Computed properties of AgCd2GaSe4 (I-4)

AgCd2GaSe4 was built from LiCd2GaSe4 (I-4) by replacing Li by Ag.

Method
We optimised the atoms and lattice with plane-wave r2SCAN in our DFT code, keeping the symmetry. We then ran the hybrid HSE06 (our DFT code) on the result. For comparison we relaxed it with PBEsol (our DFT code) and the machine-learned potential PET-OMat-S.

Computing times, on virtual CPUs of a shared AMD EPYC server
Method | k-points | One run
r2SCAN (our DFT code) | 7×7×7 | 2.4 min on 1 CPU
PBEsol (our DFT code) | 7×7×7 | 74 s on 1 CPU
r2SCAN+rVV10 (VASP) | 7×7×7 | not given
HLE17 (VASP) | 7×7×7 | not given
HSE06 (our DFT code) | 4×4×4 | 85 s on 2 CPUs
DD-r2SCANH (our DFT code) | 4×4×4 | 71 s on 4 CPUs
PET-OMat-S | n/a | under 1 s on 1 CPU
One run is the wall time to compute the 8-atom cell from scratch, at fixed geometry with those k-points, plus any analysis of its bands, orbitals and charges, which differs between methods. One run of DD-r2SCANH (our DFT code) leaves out the run for its permittivity.

Structure
{"space_group": "I-4 (No. 82)", "abc_angstrom": [5.97, 5.97, 12.044], "angles": [90, 90, 90], "sites": [["Ag", "2a", 0, 0, 0], ["Ga", "2c", 0, 0.5, 0.25], ["Se", "8g", 0.2313, 0.2669, 0.1314], ["Cd", "2b", 0, 0, 0.5], ["Cd", "2d", 0.5, 0, 0.25]]}

Cd has 4 Se at 2.65 to 2.67 Å; Ga has 4 Se at 2.43 Å; Ag has 4 Se at 2.64 Å.

Properties
Property | Method and value
Band gap (eV) | r2SCAN gives 0.76, HSE06 gives 1.28, PBEsol gives 0.23
Formation energy (eV/atom) | r2SCAN gives −0.643, PBEsol gives −0.482, PET-OMat-S gives −0.530
Volume per atom (Å³) | r2SCAN gives 26.83, PBEsol gives 26.18, PET-OMat-S gives 27.81
Bulk modulus (GPa) | PBEsol gives 56, PET-OMat-S gives 47
Harmonic-mean electron mass (m_e) | r2SCAN gives 0.086
Harmonic-mean hole mass (m_e) | r2SCAN gives 0.23

In r2SCAN the gap is direct; the valence edge is mainly Se p; the conduction edge is mainly Cd s and Se s.

Experiment
A sample of this composition has been made, with a cell that fits Pmn21 (Olekseyuk et al., 2002).

Stability
At 0 K, r2SCAN finds no imaginary vibration at the zone centre.